Relaxed structures: Hf4SeS3Te4

In Hf4SeS3Te4, every Hf atom was replaced by Ti, V or Sn. Each began in the structure of Hf4SeS3Te4, and the atoms and the lattice relaxed within its symmetry.

Ti4SeS3Te4 (Cm), relaxed in rev-vdW-DF2 (VASP):
{"group": "Cm", "cell": {"a": 12.373, "b": 7.001, "c": 8.59, "beta": 131.71}, "sites": [["S", "2a", 0.2379, 0.5, 0.7882], ["S", "2a", 0.2387, 0, 0.7929], ["S", "2a", 0.2583, 0.5, 0.203], ["Se", "2a", 0.2734, 0, 0.2325], ["Te", "4b", 0.0504, 0.2506, 0.2912], ["Te", "4b", 0.4487, 0.2519, 0.7076], ["Ti", "2a", 0.4965, 0.5, 0.9984], ["Ti", "2a", 0.4991, 0, 0.9972], ["Ti", "4b", 0.249, 0.2537, 0.995]]}

V4SeS3Te4 (Cm), spin-polarized, relaxed in rev-vdW-DF2 (VASP):
{"group": "Cm", "cell": {"a": 11.689, "b": 6.7, "c": 8.287, "beta": 128.36}, "sites": [["S", "2a", 0.2384, 0.5, 0.7811], ["S", "2a", 0.2425, 0, 0.7951], ["S", "2a", 0.2554, 0.5, 0.2063], ["Se", "2a", 0.2663, 0, 0.2266], ["Te", "4b", 0.0434, 0.2508, 0.2871], ["Te", "4b", 0.4575, 0.2522, 0.7139], ["V", "2a", 0.4935, 0.5, 0.9988], ["V", "2a", 0.4975, 0, 0.9958], ["V", "4b", 0.2522, 0.2617, 0.9971]]}

Sn4SeS3Te4 (Cm), relaxed in r2SCAN+D3(BJ) (VASP):
{"group": "Cm", "cell": {"a": 12.937, "b": 7.842, "c": 9.053, "beta": 132.11}, "sites": [["S", "2a", 0.2316, 0.5, 0.6811], ["S", "2a", 0.2336, 0, 0.6822], ["S", "2a", 0.2651, 0.5, 0.32], ["Se", "2a", 0.2775, 0, 0.3199], ["Sn", "2a", 0.4979, 0.5, 0.9968], ["Sn", "2a", 0.4993, 0, 0.9996], ["Sn", "4b", 0.2494, 0.2523, 0.5016], ["Te", "4b", 0.0491, 0.2495, 0.8168], ["Te", "4b", 0.449, 0.2513, 0.1819]]}

Sn4SeS3Te4 (Cm), relaxed in rev-vdW-DF2 (VASP):
{"group": "Cm", "cell": {"a": 12.56, "b": 7.851, "c": 9.044, "beta": 131.04}, "sites": [["S", "2a", 0.2253, 0, 0.679], ["S", "2a", 0.2265, 0.5, 0.6801], ["S", "2a", 0.2702, 0.5, 0.3226], ["Se", "2a", 0.2881, 0, 0.3255], ["Sn", "2a", 0.0018, 0, 0.996], ["Sn", "2a", 0.4969, 0, 0.0001], ["Sn", "4b", 0.2486, 0.2527, 0.5019], ["Te", "4b", 0.056, 0.2536, 0.8159], ["Te", "4b", 0.4409, 0.2563, 0.1806]]}

Ti4SeS3Te4 (Cm), held on the lattice of Hf4SeS3Te4, relaxed in r2SCAN+D3(BJ) (VASP):
{"group": "Cm", "cell": {"a": 13.103, "b": 7.572, "c": 8.816, "beta": 132.12}, "sites": [["S", "2a", 0.2502, 0, 0.8161], ["S", "2a", 0.2514, 0, 0.1912], ["S", "2a", 0.2518, 0.5, 0.1877], ["Se", "2a", 0.2383, 0.5, 0.7877], ["Te", "4b", 0.0383, 0.2477, 0.2683], ["Te", "4b", 0.462, 0.2476, 0.7333], ["Ti", "2a", 0.0185, 0.5, 0.0143], ["Ti", "2a", 0.4896, 0.5, 0.9943], ["Ti", "4b", 0.2497, 0.2304, 0.0027]]}

Ti4SeS3Te4 (Cm), held on the lattice of Hf4SeS3Te4, relaxed in rev-vdW-DF2 (VASP):
{"group": "Cm", "cell": {"a": 13.061, "b": 7.475, "c": 8.836, "beta": 132.49}, "sites": [["S", "2a", 0.2458, 0.5, 0.8041], ["S", "2a", 0.2462, 0, 0.8096], ["S", "2a", 0.2518, 0.5, 0.1875], ["Se", "2a", 0.2646, 0, 0.2173], ["Te", "4b", 0.042, 0.2523, 0.2731], ["Te", "4b", 0.4575, 0.2524, 0.7255], ["Ti", "2a", 0.0085, 0, 0.0043], ["Ti", "2a", 0.4837, 0, 0.9872], ["Ti", "4b", 0.2502, 0.2683, 0.9964]]}
